Relaxed structures: NiPS3

Sheets with different numbers of (001) layers were taken from layered NiPS3, stacked as in the bulk. Indices refer to the conventional cell of the ordered crystal (C2/m). Each sheet stands free in vacuum, and its atoms and in-plane lattice relaxed.

NiPS3 (C2/m), spin-polarized, not the ground state, relaxed in PBE+D3(BJ):
{"group": "C2/m", "cell": {"a": 5.77, "b": 9.985, "c": 6.461, "beta": 107.47}, "sites": [["Ni", "4g", 0, 0.3329, 0], ["P", "4i", 0.0603, 0, 0.176], ["S", "4i", 0.2351, 0.5, 0.2456], ["S", "8j", 0.2429, 0.3257, 0.7545]]}

A sheet of NiPS3 (C2/m), 1 layer, spin-polarized, not the ground state, relaxed in PBE+D3(BJ):
10
Lattice="5.7729 -0.0021 0 -2.8845 5.0006 0 0 0 16.0276" pbc="T T F"
S 3.766 -0.001 6.489
S 1.004 1.737 6.489
S -1.882 3.262 6.489
P 0 0 6.93
Ni 2.887 1.666 8.014
Ni 0.001 3.333 8.014
P 0 0 9.097
S 2.007 -0.001 9.539
S -1.003 1.738 9.539
S 1.884 3.261 9.539

A sheet of NiPS3 (C2/m), 2 layers, spin-polarized, not the ground state, relaxed in PBE+D3(BJ):
20
Lattice="5.7699 -0.0009 0 -2.8819 4.9986 0 0 0 22.1903" pbc="T T F"
S 3.77 0.007 6.476
S 1.008 1.744 6.478
S -1.876 3.27 6.476
P 0.004 0.008 6.924
Ni 2.892 1.672 8.001
Ni 0.004 3.34 8.001
P 0.008 0.013 9.092
S 2.017 0.009 9.516
S -1 1.752 9.516
S 1.889 3.269 9.518
S 0.028 0.049 12.672
S 2.916 1.566 12.674
S -0.1 3.309 12.674
P 1.909 3.304 13.098
Ni 4.795 1.645 14.189
Ni -0.969 4.976 14.189
P 1.912 3.31 15.266
S 3.793 0.048 15.714
S 0.909 1.573 15.712
S -1.853 3.31 15.714
